Relaxed structures: HfTaAlC

In HfTaAlC, one C atom in 8 (next to 6 Ta) was replaced by N or O. All runs used one cell of 32 atoms, in which the atoms and the lattice relaxed.

N substituting for C (next to 6 Ta) in HfTaAlC (P-3m1), 1 in 8, relaxed in r2SCAN (VASP):
{"group": "P-3m1", "cell": {"a": 6.323, "c": 14.101}, "sites": [["Al", "2d", "1/3", "2/3", 0.7425], ["Al", "6i", 0.1663, 0.3326, 0.2572], ["C", "1a", 0, 0, 0], ["C", "3e", 0, 0.5, 0], ["C", "3f", 0, 0.5, 0.5], ["Hf", "2d", "1/3", "2/3", 0.0909], ["Hf", "6i", 0.1667, 0.3334, 0.9093], ["N", "1b", 0, 0, 0.5], ["Ta", "2d", "1/3", "2/3", 0.4132], ["Ta", "6i", 0.167, 0.3341, 0.5867]]}

N substituting for C (next to 6 Ta) in HfTaAlC (P-3m1), 1 in 8, relaxed in PBE (VASP):
{"group": "P-3m1", "cell": {"a": 6.358, "c": 14.139}, "sites": [["Al", "2d", "1/3", "2/3", 0.7421], ["Al", "6i", 0.1661, 0.3322, 0.2575], ["C", "1a", 0, 0, 0], ["C", "3e", 0, 0.5, 0], ["C", "3f", 0, 0.5, 0.5], ["Hf", "2d", "1/3", "2/3", 0.0908], ["Hf", "6i", 0.1667, 0.3334, 0.9095], ["N", "1b", 0, 0, 0.5], ["Ta", "2d", "1/3", "2/3", 0.4138], ["Ta", "6i", 0.167, 0.334, 0.586]]}

O substituting for C (next to 6 Ta) in HfTaAlC (P-3m1), 1 in 8, relaxed in r2SCAN (VASP):
{"group": "P-3m1", "cell": {"a": 6.32, "c": 14.124}, "sites": [["Al", "2d", "1/3", "2/3", 0.7435], ["Al", "6i", 0.1659, 0.3317, 0.2571], ["C", "1a", 0, 0, 0], ["C", "3e", 0, 0.5, 0], ["C", "3f", 0, 0.5, 0.5], ["Hf", "2d", "1/3", "2/3", 0.091], ["Hf", "6i", 0.1666, 0.3332, 0.9094], ["O", "1b", 0, 0, 0.5], ["Ta", "2d", "1/3", "2/3", 0.4135], ["Ta", "6i", 0.1708, 0.3416, 0.5883]]}

O substituting for C (next to 6 Ta) in HfTaAlC (P-3m1), 1 in 8, relaxed in PBE (VASP):
{"group": "P-3m1", "cell": {"a": 6.358, "c": 14.154}, "sites": [["Al", "2d", "1/3", "2/3", 0.7431], ["Al", "6i", 0.1659, 0.3317, 0.2574], ["C", "1a", 0, 0, 0], ["C", "3e", 0, 0.5, 0], ["C", "3f", 0, 0.5, 0.5], ["Hf", "2d", "1/3", "2/3", 0.091], ["Hf", "6i", 0.1666, 0.3332, 0.9094], ["O", "1b", 0, 0, 0.5], ["Ta", "2d", "1/3", "2/3", 0.4139], ["Ta", "6i", 0.1707, 0.3415, 0.5875]]}
